Relaxed structures: SrAgSF

In SrAgSF, every F atom was replaced by H, Cl or Br. Each began in the structure of SrAgSF, and the atoms and the lattice relaxed within its symmetry.

SrAgSH (P4/nmm), relaxed in PBEsol (VASP):
{"group": "P4/nmm", "origin": 2, "cell": {"a": 4.038, "c": 8.701}, "sites": [["Ag", "2b", 0.25, 0.75, 0.5], ["H", "2a", 0.25, 0.75, 0], ["S", "2c", 0.25, 0.25, 0.697], ["Sr", "2c", 0.25, 0.25, 0.1586]]}

SrAgSCl (P4/nmm), relaxed in PBEsol (VASP):
{"group": "P4/nmm", "origin": 2, "cell": {"a": 4.383, "c": 9.162}, "sites": [["Ag", "2b", 0.25, 0.75, 0.5], ["Cl", "2a", 0.25, 0.75, 0], ["S", "2c", 0.25, 0.25, 0.664], ["Sr", "2c", 0.25, 0.25, 0.2014]]}

SrAgSBr (P4/nmm), unstable to distortion according to a learned potential, relaxed in r2SCAN (VASP):
{"group": "P4/nmm", "origin": 2, "cell": {"a": 5.067, "c": 8.07}, "sites": [["Ag", "2b", 0.25, 0.75, 0.5], ["Br", "2a", 0.25, 0.75, 0], ["S", "2c", 0.25, 0.25, 0.6007], ["Sr", "2c", 0.25, 0.25, 0.2205]]}

SrAgSH (P4/nmm), held on the lattice of SrAgSF, relaxed in r2SCAN (VASP):
{"group": "P4/nmm", "origin": 2, "cell": {"a": 4.07, "c": 9.109}, "sites": [["Ag", "2b", 0.25, 0.75, 0.5], ["H", "2a", 0.25, 0.75, 0], ["S", "2c", 0.25, 0.25, 0.6945], ["Sr", "2c", 0.25, 0.25, 0.1567]]}

SrAgSH (P4/nmm), held on the lattice of SrAgSF, relaxed in PBEsol (VASP):
{"group": "P4/nmm", "origin": 2, "cell": {"a": 4.04, "c": 8.914}, "sites": [["Ag", "2b", 0.25, 0.75, 0.5], ["H", "2a", 0.25, 0.75, 0], ["S", "2c", 0.25, 0.25, 0.6943], ["Sr", "2c", 0.25, 0.25, 0.159]]}
